Crystal record: Fe2Rh8As3P2 (R-3m)

The starting structure is that of Rh10As4P (R-3m), with the Rh on one of its sites replaced by Fe, the As on one of its sites replaced by P, and P replaced by As.

Method
VASP relaxed the atoms and the lattice in PBE, with PBE PAW potentials (P, Fe_pv, As, Rh_pv), a 520 eV cutoff, Gaussian smearing of 0.1 eV and 8×8×8 k-points along the computed cell's own vectors. The spins are collinear and spin–orbit coupling is left out, so no moment has an orbital part. An atom's moment is the part within a sphere round it, so the atoms' moments needn't add up to the cell's. In a test, such moments on V to Ni lay typically 0.2 to 0.4 μB from measured ordered moments. In a test, a search of spin orders like the one below ended with antiparallel spins for three in four known antiferromagnets, and with parallel ones for seven in eight ferromagnets.

Computing times, on virtual CPUs of a shared Intel Xeon server
Method | k-points | Work | Runs | Total CPU time
PBE (VASP) | 8×8×8 | 1 cell of 15 atoms, relaxed | 3 | 3.8 h
A total includes any relaxation, mostly from another method's geometry, and further runs for band edges, spin states, other properties or references, whose cells and meshes can differ.

The PBE formation energy is against the pure elements, each relaxed by the same method, and has no fitted corrections. In a test on known compounds, such values lay typically 0.05 eV per atom from measured enthalpies, and over 0.18 in one case of ten. It doesn't show whether the crystal is stable against other compounds.

Structure
The crystal is trigonal (R-3m). Its 15-atom cell in extended XYZ format, in Å:
15
Lattice="1.9859 3.4397 0 -1.9859 3.4397 0 0 -2.2931 16.2455" pbc="T T T"
P 0 4.586 6.542
P 0 0 9.704
Fe 0 4.586 4.267
Fe 0 0 11.979
As 0 0 0
As 0 2.293 3.382
As 0 2.293 12.863
Rh 0 4.586 13.68
Rh 0 0 7.339
Rh 0 2.293 10.448
Rh 0 2.293 0.866
Rh 0 2.293 15.379
Rh 0 4.586 8.907
Rh 0 0 2.565
Rh 0 2.293 5.798

Spin moments in μB, in the same order of atoms:
PBE: −0.02 −0.02 1.63 1.63 0.00 −0.05 −0.05 −0.08 −0.02 −0.04 −0.02 −0.02 −0.02 −0.08 −0.04

Results
Net spin moment of the 15-atom cell: PBE gives 2.76 μB
Formation energy: PBE gives −0.443 eV/atom
Volume: PBE gives 14.80 Å³ per atom

In PBE the state given has parallel spins, and no gap or one of under 0.1 eV. Its spins started with sizes of 3 μB on Fe. The crystal was first relaxed from a start with parallel spins, and one other pattern of signs was then tried at that geometry. The first state is the one given. The other had antiparallel spins that cancel, and lay 2 meV per atom of Fe above it. So small a difference leaves the true order open. The relaxation kept the symmetry of the atoms and their starting spins. Any distortions of under 0.02 Å were then averaged out.